Relaxed structures: BaMnO3

In BaMnO3, every Ba atom was replaced by Sr or Pb. Each began in the structure of BaMnO3, and the atoms and the lattice relaxed within its symmetry.

BaMnO3 (P63/mmc), spin-polarized, relaxed in PBE (Quantum ESPRESSO):
{"group": "P6_3/mmc", "cell": {"a": 5.759, "c": 4.926}, "sites": [["Ba", "2d", "1/3", "2/3", 0.75], ["Mn", "2a", 0, 0, 0], ["O", "6h", 0.1477, 0.2955, 0.25]]}

BaMnO3 (P63/mmc), spin-polarized, relaxed in PBEsol+U (VASP):
{"group": "P6_3/mmc", "cell": {"a": 5.653, "c": 4.894}, "sites": [["Ba", "2d", "1/3", "2/3", 0.75], ["Mn", "2a", 0, 0, 0], ["O", "6h", 0.1502, 0.3004, 0.25]]}

BaMnO3 (P63/mmc), spin-polarized, relaxed in LDA (SIESTA):
{"group": "P6_3/mmc", "cell": {"a": 5.606, "c": 4.597}, "sites": [["Ba", "2d", "1/3", "2/3", 0.75], ["Mn", "2a", 0, 0, 0], ["O", "6h", 0.1529, 0.3058, 0.25]]}

SrMnO3 (P63/mmc), spin-polarized, unstable to distortion according to a learned potential, relaxed in PBE (Quantum ESPRESSO):
{"group": "P6_3/mmc", "cell": {"a": 5.493, "c": 4.887}, "sites": [["Mn", "2a", 0, 0, 0], ["O", "6h", 0.1546, 0.3092, 0.25], ["Sr", "2d", "1/3", "2/3", 0.75]]}

SrMnO3 (P63/mmc), spin-polarized, unstable to distortion according to a learned potential, relaxed in PBEsol+U (VASP):
{"group": "P6_3/mmc", "cell": {"a": 5.42, "c": 4.862}, "sites": [["Mn", "2a", 0, 0, 0], ["O", "6h", 0.1563, 0.3127, 0.25], ["Sr", "2d", "1/3", "2/3", 0.75]]}

PbMnO3 (P63/mmc), spin-polarized, unstable to distortion according to a learned potential, relaxed in PBE (Quantum ESPRESSO):
{"group": "P6_3/mmc", "cell": {"a": 5.553, "c": 4.923}, "sites": [["Mn", "2a", 0, 0, 0], ["O", "6h", 0.1524, 0.3049, 0.25], ["Pb", "2d", "1/3", "2/3", 0.75]]}

PbMnO3 (P63/mmc), spin-polarized, unstable to distortion according to a learned potential, relaxed in PBEsol+U (VASP):
{"group": "P6_3/mmc", "cell": {"a": 5.431, "c": 4.891}, "sites": [["Mn", "2a", 0, 0, 0], ["O", "6h", 0.1557, 0.3113, 0.25], ["Pb", "2d", "1/3", "2/3", 0.75]]}

PbMnO3 (P63/mmc), spin-polarized, unstable to distortion according to a learned potential, relaxed in r2SCAN (VASP):
{"group": "P6_3/mmc", "cell": {"a": 5.5, "c": 4.873}, "sites": [["Mn", "2a", 0, 0, 0], ["O", "6h", 0.1529, 0.3059, 0.25], ["Pb", "2d", "1/3", "2/3", 0.75]]}

PbMnO3 (P63/mmc), spin-polarized, unstable to distortion according to a learned potential, relaxed in LDA (SIESTA):
{"group": "P6_3/mmc", "cell": {"a": 5.425, "c": 4.58}, "sites": [["Mn", "2a", 0, 0, 0], ["O", "6h", 0.1578, 0.3155, 0.25], ["Pb", "2d", "1/3", "2/3", 0.75]]}

SrMnO3 (P63/mmc), held on the lattice of BaMnO3, spin-polarized, relaxed in PBE (Quantum ESPRESSO):
{"group": "P6_3/mmc", "cell": {"a": 5.759, "c": 4.926}, "sites": [["Mn", "2a", 0, 0, 0], ["O", "6h", 0.1486, 0.2973, 0.25], ["Sr", "2d", "1/3", "2/3", 0.75]]}

SrMnO3 (P63/mmc), held on the lattice of BaMnO3, spin-polarized, relaxed in PBEsol+U (VASP):
{"group": "P6_3/mmc", "cell": {"a": 5.653, "c": 4.893}, "sites": [["Mn", "2a", 0, 0, 0], ["O", "6h", 0.151, 0.302, 0.25], ["Sr", "2d", "1/3", "2/3", 0.75]]}

SrMnO3 (P63/mmc), held on the lattice of BaMnO3, spin-polarized, relaxed in r2SCAN (VASP):
{"group": "P6_3/mmc", "cell": {"a": 5.703, "c": 4.877}, "sites": [["Mn", "2a", 0, 0, 0], ["O", "6h", 0.1491, 0.2981, 0.25], ["Sr", "2d", "1/3", "2/3", 0.75]]}
